Relaxed structures: PtAlPb

In PtAlPb, every Al atom was replaced by Mg, Ag or Hg. Each began in the structure of PtAlPb, and the atoms and the lattice relaxed within its symmetry.

PtHgPb (Imma), held on the lattice of PtAlPb, relaxed in LDA (VASP):
{"group": "Imma", "cell": {"a": 5.606, "b": 6.092, "c": 6.643}, "sites": [["Hg", "4a", 0, 0, 0], ["Pb", "4e", 0, 0.25, 0.61], ["Pt", "4c", 0.25, 0.25, 0.25]]}
